Relaxed structures: Al3PAs2

In Al3PAs2, every As atom was replaced by N or Sb. Each began in the structure of Al3PAs2, and the atoms and the lattice relaxed within its symmetry.

Al3PAs2 (P3m1), relaxed in TPSS (VASP):
{"group": "P3m1", "cell": {"a": 3.984, "c": 9.761}, "sites": [["Al", "1a", 0, 0, 0.0067], ["Al", "1b", "1/3", "2/3", 0.6667], ["Al", "1c", "2/3", "1/3", 0.3268], ["As", "1b", "1/3", "2/3", 0.9195], ["As", "1c", "2/3", "1/3", 0.5798], ["P", "1a", 0, 0, 0.2505]]}

Al3PAs2 (P3m1), relaxed in vdW-DF-C09 (SIESTA):
{"group": "P3m1", "cell": {"a": 3.995, "c": 9.784}, "sites": [["Al", "1a", 0, 0, 0.0064], ["Al", "1b", "1/3", "2/3", 0.6667], ["Al", "1c", "2/3", "1/3", 0.327], ["As", "1b", "1/3", "2/3", 0.9194], ["As", "1c", "2/3", "1/3", 0.5799], ["P", "1a", 0, 0, 0.2507]]}

Al3PN2 (P3m1), relaxed in TPSS (VASP):
{"group": "P3m1", "cell": {"a": 3.308, "c": 8.434}, "sites": [["Al", "1a", 0, 0, 0.9619], ["Al", "1b", "1/3", "2/3", 0.6698], ["Al", "1c", "2/3", "1/3", 0.3785], ["N", "1b", "1/3", "2/3", 0.8956], ["N", "1c", "2/3", "1/3", 0.6034], ["P", "1a", 0, 0, 0.2408]]}

Al3PN2 (P3m1), relaxed in vdW-DF-C09 (SIESTA):
{"group": "P3m1", "cell": {"a": 3.315, "c": 8.472}, "sites": [["Al", "1a", 0, 0, 0.9616], ["Al", "1b", "1/3", "2/3", 0.6697], ["Al", "1c", "2/3", "1/3", 0.3788], ["N", "1b", "1/3", "2/3", 0.8957], ["N", "1c", "2/3", "1/3", 0.604], ["P", "1a", 0, 0, 0.2402]]}

Al3PSb2 (P3m1), relaxed in PBEsol (VASP):
{"group": "P3m1", "cell": {"a": 4.194, "c": 10.312}, "sites": [["Al", "1a", 0, 0, 0.0209], ["Al", "1b", "1/3", "2/3", 0.6674], ["Al", "1c", "2/3", "1/3", 0.3137], ["P", "1a", 0, 0, 0.2512], ["Sb", "1b", "1/3", "2/3", 0.9248], ["Sb", "1c", "2/3", "1/3", 0.572]]}

Al3PSb2 (P3m1), relaxed in PBE (ABINIT):
{"group": "P3m1", "cell": {"a": 4.23, "c": 10.394}, "sites": [["Al", "1a", 0, 0, 0.0205], ["Al", "1b", "1/3", "2/3", 0.6673], ["Al", "1c", "2/3", "1/3", 0.3142], ["P", "1a", 0, 0, 0.2504], ["Sb", "1b", "1/3", "2/3", 0.9249], ["Sb", "1c", "2/3", "1/3", 0.5726]]}

Al3PSb2 (P3m1), relaxed in TPSS (VASP):
{"group": "P3m1", "cell": {"a": 4.218, "c": 10.372}, "sites": [["Al", "1a", 0, 0, 0.0207], ["Al", "1b", "1/3", "2/3", 0.6674], ["Al", "1c", "2/3", "1/3", 0.3141], ["P", "1a", 0, 0, 0.2505], ["Sb", "1b", "1/3", "2/3", 0.9249], ["Sb", "1c", "2/3", "1/3", 0.5724]]}

Al3PSb2 (P3m1), relaxed in vdW-DF-C09 (SIESTA):
{"group": "P3m1", "cell": {"a": 4.221, "c": 10.369}, "sites": [["Al", "1a", 0, 0, 0.02], ["Al", "1b", "1/3", "2/3", 0.6674], ["Al", "1c", "2/3", "1/3", 0.3144], ["P", "1a", 0, 0, 0.251], ["Sb", "1b", "1/3", "2/3", 0.9248], ["Sb", "1c", "2/3", "1/3", 0.5725]]}

Al3PSb2 (P3m1), held on the lattice of Al3PAs2, relaxed in PBEsol (VASP):
{"group": "P3m1", "cell": {"a": 3.967, "c": 9.717}, "sites": [["Al", "1a", 0, 0, 0.0247], ["Al", "1b", "1/3", "2/3", 0.6671], ["Al", "1c", "2/3", "1/3", 0.3085], ["P", "1a", 0, 0, 0.2577], ["Sb", "1b", "1/3", "2/3", 0.9243], ["Sb", "1c", "2/3", "1/3", 0.5677]]}

Al3PSb2 (P3m1), held on the lattice of Al3PAs2, relaxed in PBE (ABINIT):
{"group": "P3m1", "cell": {"a": 3.998, "c": 9.793}, "sites": [["Al", "1a", 0, 0, 0.0235], ["Al", "1b", "1/3", "2/3", 0.6672], ["Al", "1c", "2/3", "1/3", 0.31], ["P", "1a", 0, 0, 0.2561], ["Sb", "1b", "1/3", "2/3", 0.9242], ["Sb", "1c", "2/3", "1/3", 0.569]]}

Al3PSb2 (P3m1), held on the lattice of Al3PAs2, relaxed in TPSS (VASP):
{"group": "P3m1", "cell": {"a": 3.984, "c": 9.761}, "sites": [["Al", "1a", 0, 0, 0.024], ["Al", "1b", "1/3", "2/3", 0.6672], ["Al", "1c", "2/3", "1/3", 0.3095], ["P", "1a", 0, 0, 0.2564], ["Sb", "1b", "1/3", "2/3", 0.9242], ["Sb", "1c", "2/3", "1/3", 0.5686]]}

Al3PSb2 (P3m1), held on the lattice of Al3PAs2, relaxed in vdW-DF-C09 (SIESTA):
{"group": "P3m1", "cell": {"a": 3.995, "c": 9.784}, "sites": [["Al", "1a", 0, 0, 0.0235], ["Al", "1b", "1/3", "2/3", 0.6671], ["Al", "1c", "2/3", "1/3", 0.3097], ["P", "1a", 0, 0, 0.2568], ["Sb", "1b", "1/3", "2/3", 0.9242], ["Sb", "1c", "2/3", "1/3", 0.5686]]}
